Computed properties of Bi2CoAlO6 (Pmm2)

The starting structure is that of BiCoO3 (P4mm), with half of the Co replaced by Al in one ordered arrangement.

We optimised the atoms and lattice with plane-wave rev-vdW-DF2 in VASP, keeping the symmetry. We then ran LDA+U (GPAW; U = 3.3 eV on Co 3d) and SCAN (VASP) on the result.

Computing times, on virtual CPUs of a shared server
Method | k-points | One run
rev-vdW-DF2 (VASP) | 7×3×5 | not given
LDA+U (GPAW) | 7×3×5 | 4.3 min on 2 CPUs
SCAN (VASP) | 7×3×5 | not given
One run is the wall time to compute the 10-atom cell from scratch, at fixed geometry with those k-points, plus any analysis of its bands, orbitals and charges, which differs between methods.

Spin-orbit coupling is left out of the properties listed below, though the crystal holds Bi. Bulk Bi2CoAlO6 was computed with parallel spins. At its relaxed geometry under PBE, one antiparallel start ends about 130 meV per magnetic atom lower, so the moment, gap and stability given are not the ground state's.

The crystal is orthorhombic (Pmm2). Its primitive cell in extended XYZ format, in Å:
10
Lattice="3.6817 0 0 0 7.3809 0 0 0 4.687" pbc="T T T"
O 0 0 1.399
O 1.841 0 3.733
O 1.841 5.605 1.322
O 0 3.69 1.231
O 1.841 3.69 3.756
O 1.841 1.776 1.322
Al 1.841 0 1.957
Co 1.841 3.69 2.014
Bi 0 5.578 4.624
Bi 0 1.803 4.624

Al has 5 O at 1.78 to 1.92 Å; Co has 5 O at 1.74 to 2.04 Å; Bi has 8 O at 2.29 to 2.78 Å.

Property | rev-vdW-DF2 | LDA+U | SCAN
Band gap (eV) | 0.17 | 1.04 | 1.02
Formation energy (eV/atom) | −1.713 | n/a | n/a
Spin moment per atom (μB) | 0.40 | 0.40 | 0.40
Volume per atom (Å³) | 12.74 | n/a | n/a

The rev-vdW-DF2 gap is so narrow that the bands may be crossed or inverted.